Relaxed structures: AgCuCoSn

Shear strain was applied to AgCuCoSn between [010] and [100]. The strain is the decrease of the right angle between them, in hundredths of a radian. Indices refer to the conventional cell of the ordered crystal (Pmmm). On the tetragonal axes of the simpler crystal in which Cu and Co aren't told apart, [010] is of the type <100> and [100] is of the type <001>. Only the atoms relaxed in the strained cells.

AgCuCoSn (Pmmm), unstable to distortion according to a learned potential, relaxed in PBEsol+SOC (VASP):
{"group": "Pmmm", "cell": {"a": 3.501, "b": 3.936, "c": 4.206}, "sites": [["Ag", "1g", 0, 0.5, 0.5], ["Co", "1f", 0.5, 0.5, 0], ["Cu", "1d", 0.5, 0, 0.5], ["Sn", "1a", 0, 0, 0]]}

AgCuCoSn (Pmmm), unstable to distortion according to a learned potential, relaxed in SG4 (VASP):
{"group": "Pmmm", "cell": {"a": 3.505, "b": 3.938, "c": 4.201}, "sites": [["Ag", "1g", 0, 0.5, 0.5], ["Co", "1f", 0.5, 0.5, 0], ["Cu", "1d", 0.5, 0, 0.5], ["Sn", "1a", 0, 0, 0]]}

AgCuCoSn (Pmmm), unstable to distortion according to a learned potential, relaxed in LAK (VASP):
{"group": "Pmmm", "cell": {"a": 3.536, "b": 4.076, "c": 4.401}, "sites": [["Ag", "1g", 0, 0.5, 0.5], ["Co", "1f", 0.5, 0.5, 0], ["Cu", "1d", 0.5, 0, 0.5], ["Sn", "1a", 0, 0, 0]]}

AgCuCoSn (Pmmm), unstable to distortion according to a learned potential, relaxed in HSE06 (our DFT code):
{"group": "Pmmm", "cell": {"a": 3.483, "b": 3.948, "c": 4.334}, "sites": [["Ag", "1g", 0, 0.5, 0.5], ["Co", "1f", 0.5, 0.5, 0], ["Cu", "1d", 0.5, 0, 0.5], ["Sn", "1a", 0, 0, 0]]}

AgCuCoSn (Pmmm), unstable to distortion according to a learned potential, relaxed in optB88-vdW (SIESTA):
{"group": "Pmmm", "cell": {"a": 3.464, "b": 4.08, "c": 4.382}, "sites": [["Ag", "1g", 0, 0.5, 0.5], ["Co", "1f", 0.5, 0.5, 0], ["Cu", "1d", 0.5, 0, 0.5], ["Sn", "1a", 0, 0, 0]]}

AgCuCoSn (Pmmm), +1.5% shear strain between [010] and [100], relaxed in r2SCAN (our DFT code):
{"group": "P2/m", "cell": {"a": 3.504, "b": 4.254, "c": 3.96, "beta": 90.86}, "sites": [["Ag", "1f", 0, 0.5, 0.5], ["Co", "1g", 0.5, 0, 0.5], ["Cu", "1e", 0.5, 0.5, 0], ["Sn", "1a", 0, 0, 0]]}

AgCuCoSn (Pmmm), +1.5% shear strain between [010] and [100], relaxed in PBEsol (our DFT code):
{"group": "P2/m", "cell": {"a": 3.505, "b": 4.203, "c": 3.934, "beta": 90.86}, "sites": [["Ag", "1f", 0, 0.5, 0.5], ["Co", "1g", 0.5, 0, 0.5], ["Cu", "1e", 0.5, 0.5, 0], ["Sn", "1a", 0, 0, 0]]}

AgCuCoSn (Pmmm), +1.5% shear strain between [010] and [100], relaxed in PBEsol+SOC (VASP):
{"group": "P2/m", "cell": {"a": 3.501, "b": 4.206, "c": 3.936, "beta": 90.86}, "sites": [["Ag", "1f", 0, 0.5, 0.5], ["Co", "1g", 0.5, 0, 0.5], ["Cu", "1e", 0.5, 0.5, 0], ["Sn", "1a", 0, 0, 0]]}

AgCuCoSn (Pmmm), +1.5% shear strain between [010] and [100], relaxed in SG4 (VASP):
{"group": "P2/m", "cell": {"a": 3.505, "b": 4.201, "c": 3.938, "beta": 90.86}, "sites": [["Ag", "1f", 0, 0.5, 0.5], ["Co", "1g", 0.5, 0, 0.5], ["Cu", "1e", 0.5, 0.5, 0], ["Sn", "1a", 0, 0, 0]]}

AgCuCoSn (Pmmm), +1.5% shear strain between [010] and [100], relaxed in LAK (VASP):
{"group": "P2/m", "cell": {"a": 3.536, "b": 4.401, "c": 4.076, "beta": 90.86}, "sites": [["Ag", "1f", 0, 0.5, 0.5], ["Co", "1g", 0.5, 0, 0.5], ["Cu", "1e", 0.5, 0.5, 0], ["Sn", "1a", 0, 0, 0]]}

AgCuCoSn (Pmmm), +1.5% shear strain between [010] and [100], relaxed in HSE06 (our DFT code):
{"group": "P2/m", "cell": {"a": 3.483, "b": 4.334, "c": 3.949, "beta": 90.86}, "sites": [["Ag", "1f", 0, 0.5, 0.5], ["Co", "1g", 0.5, 0, 0.5], ["Cu", "1e", 0.5, 0.5, 0], ["Sn", "1a", 0, 0, 0]]}

AgCuCoSn (Pmmm), +1.5% shear strain between [010] and [100], relaxed in optB88-vdW (SIESTA):
{"group": "P2/m", "cell": {"a": 3.463, "b": 4.382, "c": 4.08, "beta": 90.86}, "sites": [["Ag", "1f", 0, 0.5, 0.5], ["Co", "1g", 0.5, 0, 0.5], ["Cu", "1e", 0.5, 0.5, 0], ["Sn", "1a", 0, 0, 0]]}

AgCuCoSn (Pmmm), +3% shear strain between [010] and [100], relaxed in r2SCAN (our DFT code):
{"group": "P2/m", "cell": {"a": 3.505, "b": 4.254, "c": 3.961, "beta": 91.72}, "sites": [["Ag", "1f", 0, 0.5, 0.5], ["Co", "1g", 0.5, 0, 0.5], ["Cu", "1e", 0.5, 0.5, 0], ["Sn", "1a", 0, 0, 0]]}

AgCuCoSn (Pmmm), +3% shear strain between [010] and [100], relaxed in PBEsol (our DFT code):
{"group": "P2/m", "cell": {"a": 3.505, "b": 4.203, "c": 3.935, "beta": 91.72}, "sites": [["Ag", "1f", 0, 0.5, 0.5], ["Co", "1g", 0.5, 0, 0.5], ["Cu", "1e", 0.5, 0.5, 0], ["Sn", "1a", 0, 0, 0]]}

AgCuCoSn (Pmmm), +3% shear strain between [010] and [100], relaxed in PBEsol+SOC (VASP):
{"group": "P2/m", "cell": {"a": 3.501, "b": 4.206, "c": 3.936, "beta": 91.72}, "sites": [["Ag", "1f", 0, 0.5, 0.5], ["Co", "1g", 0.5, 0, 0.5], ["Cu", "1e", 0.5, 0.5, 0], ["Sn", "1a", 0, 0, 0]]}

AgCuCoSn (Pmmm), +3% shear strain between [010] and [100], relaxed in SG4 (VASP):
{"group": "P2/m", "cell": {"a": 3.506, "b": 4.201, "c": 3.938, "beta": 91.72}, "sites": [["Ag", "1f", 0, 0.5, 0.5], ["Co", "1g", 0.5, 0, 0.5], ["Cu", "1e", 0.5, 0.5, 0], ["Sn", "1a", 0, 0, 0]]}

AgCuCoSn (Pmmm), +3% shear strain between [010] and [100], relaxed in LAK (VASP):
{"group": "P2/m", "cell": {"a": 3.537, "b": 4.401, "c": 4.076, "beta": 91.72}, "sites": [["Ag", "1f", 0, 0.5, 0.5], ["Co", "1g", 0.5, 0, 0.5], ["Cu", "1e", 0.5, 0.5, 0], ["Sn", "1a", 0, 0, 0]]}

AgCuCoSn (Pmmm), +3% shear strain between [010] and [100], relaxed in HSE06 (our DFT code):
{"group": "P2/m", "cell": {"a": 3.483, "b": 4.334, "c": 3.949, "beta": 91.72}, "sites": [["Ag", "1f", 0, 0.5, 0.5], ["Co", "1g", 0.5, 0, 0.5], ["Cu", "1e", 0.5, 0.5, 0], ["Sn", "1a", 0, 0, 0]]}

AgCuCoSn (Pmmm), +3% shear strain between [010] and [100], relaxed in optB88-vdW (SIESTA):
{"group": "P2/m", "cell": {"a": 3.464, "b": 4.382, "c": 4.081, "beta": 91.72}, "sites": [["Ag", "1f", 0, 0.5, 0.5], ["Co", "1g", 0.5, 0, 0.5], ["Cu", "1e", 0.5, 0.5, 0], ["Sn", "1a", 0, 0, 0]]}

AgCuCoSn (Pmmm), +4.5% shear strain between [010] and [100], relaxed in r2SCAN (our DFT code):
{"group": "P2/m", "cell": {"a": 3.505, "b": 4.254, "c": 3.961, "beta": 92.58}, "sites": [["Ag", "1f", 0, 0.5, 0.5], ["Co", "1g", 0.5, 0, 0.5], ["Cu", "1e", 0.5, 0.5, 0], ["Sn", "1a", 0, 0, 0]]}

AgCuCoSn (Pmmm), +4.5% shear strain between [010] and [100], relaxed in PBEsol (our DFT code):
{"group": "P2/m", "cell": {"a": 3.506, "b": 4.203, "c": 3.935, "beta": 92.58}, "sites": [["Ag", "1f", 0, 0.5, 0.5], ["Co", "1g", 0.5, 0, 0.5], ["Cu", "1e", 0.5, 0.5, 0], ["Sn", "1a", 0, 0, 0]]}

AgCuCoSn (Pmmm), +4.5% shear strain between [010] and [100], relaxed in PBEsol+SOC (VASP):
{"group": "P2/m", "cell": {"a": 3.502, "b": 4.206, "c": 3.936, "beta": 92.58}, "sites": [["Ag", "1f", 0, 0.5, 0.5], ["Co", "1g", 0.5, 0, 0.5], ["Cu", "1e", 0.5, 0.5, 0], ["Sn", "1a", 0, 0, 0]]}

AgCuCoSn (Pmmm), +4.5% shear strain between [010] and [100], relaxed in SG4 (VASP):
{"group": "P2/m", "cell": {"a": 3.506, "b": 4.201, "c": 3.939, "beta": 92.58}, "sites": [["Ag", "1f", 0, 0.5, 0.5], ["Co", "1g", 0.5, 0, 0.5], ["Cu", "1e", 0.5, 0.5, 0], ["Sn", "1a", 0, 0, 0]]}

AgCuCoSn (Pmmm), +4.5% shear strain between [010] and [100], relaxed in LAK (VASP):
{"group": "P2/m", "cell": {"a": 3.537, "b": 4.401, "c": 4.077, "beta": 92.58}, "sites": [["Ag", "1f", 0, 0.5, 0.5], ["Co", "1g", 0.5, 0, 0.5], ["Cu", "1e", 0.5, 0.5, 0], ["Sn", "1a", 0, 0, 0]]}

AgCuCoSn (Pmmm), +4.5% shear strain between [010] and [100], relaxed in HSE06 (our DFT code):
{"group": "P2/m", "cell": {"a": 3.484, "b": 4.334, "c": 3.95, "beta": 92.58}, "sites": [["Ag", "1f", 0, 0.5, 0.5], ["Co", "1g", 0.5, 0, 0.5], ["Cu", "1e", 0.5, 0.5, 0], ["Sn", "1a", 0, 0, 0]]}

AgCuCoSn (Pmmm), +4.5% shear strain between [010] and [100], relaxed in optB88-vdW (SIESTA):
{"group": "P2/m", "cell": {"a": 3.464, "b": 4.382, "c": 4.081, "beta": 92.58}, "sites": [["Ag", "1f", 0, 0.5, 0.5], ["Co", "1g", 0.5, 0, 0.5], ["Cu", "1e", 0.5, 0.5, 0], ["Sn", "1a", 0, 0, 0]]}
